Relaxed structures: Bi7AsSe4

Shear strain was applied to Bi7AsSe4 between [1-100] and [0001]. The strain is the decrease of the right angle between them, in hundredths of a radian. Indices refer to the conventional cell of the ordered crystal (P3m1). Only the atoms relaxed in the strained cells.

Bi7AsSe4 (P3m1), +1.5% shear strain between [1-100] and [0001], relaxed in PBE+D3(BJ) (VASP):
{"group": "Cm", "cell": {"a": 7.123, "b": 4.112, "c": 23.862, "beta": 90.86}, "sites": [["As", "2a", 0.0044, 0, 0.1294], ["Bi", "2a", 0.1628, 0.5, 0.4523], ["Bi", "2a", 0.1654, 0.5, 0.7068], ["Bi", "2a", 0.1715, 0.5, 0.9556], ["Bi", "2a", 0.3322, 0, 0.286], ["Bi", "2a", 0.3336, 0, 0.0667], ["Bi", "2a", 0.3362, 0, 0.5378], ["Bi", "2a", 0.4996, 0.5, 0.873], ["Se", "2a", 0.0022, 0, 0.3612], ["Se", "2a", 0.1628, 0.5, 0.215], ["Se", "2a", 0.3345, 0, 0.7814], ["Se", "2a", 0.4951, 0.5, 0.6349]]}

Bi7AsSe4 (P3m1), +3% shear strain between [1-100] and [0001], relaxed in PBE+D3(BJ) (VASP):
{"group": "Cm", "cell": {"a": 7.124, "b": 4.112, "c": 23.864, "beta": 91.72}, "sites": [["As", "2a", 0.0069, 0, 0.1297], ["Bi", "2a", 0.16, 0.5, 0.4525], ["Bi", "2a", 0.1642, 0.5, 0.7067], ["Bi", "2a", 0.1761, 0.5, 0.9554], ["Bi", "2a", 0.3315, 0, 0.286], ["Bi", "2a", 0.3322, 0, 0.067], ["Bi", "2a", 0.339, 0, 0.5378], ["Bi", "2a", 0.4995, 0.5, 0.8729], ["Se", "2a", 0.0046, 0, 0.3611], ["Se", "2a", 0.1593, 0.5, 0.215], ["Se", "2a", 0.336, 0, 0.7812], ["Se", "2a", 0.4907, 0.5, 0.6348]]}

Bi7AsSe4 (P3m1), +4.5% shear strain between [1-100] and [0001], relaxed in PBE+D3(BJ) (VASP):
{"group": "Cm", "cell": {"a": 7.125, "b": 4.112, "c": 23.867, "beta": 92.58}, "sites": [["As", "2a", 0.0093, 0, 0.1296], ["Bi", "2a", 0.0002, 0, 0.873], ["Bi", "2a", 0.1569, 0.5, 0.4528], ["Bi", "2a", 0.1628, 0.5, 0.7068], ["Bi", "2a", 0.1814, 0.5, 0.9554], ["Bi", "2a", 0.3308, 0, 0.286], ["Bi", "2a", 0.3309, 0, 0.0668], ["Bi", "2a", 0.341, 0, 0.5376], ["Se", "2a", 0.0071, 0, 0.361], ["Se", "2a", 0.156, 0.5, 0.2149], ["Se", "2a", 0.3375, 0, 0.7812], ["Se", "2a", 0.486, 0.5, 0.6349]]}
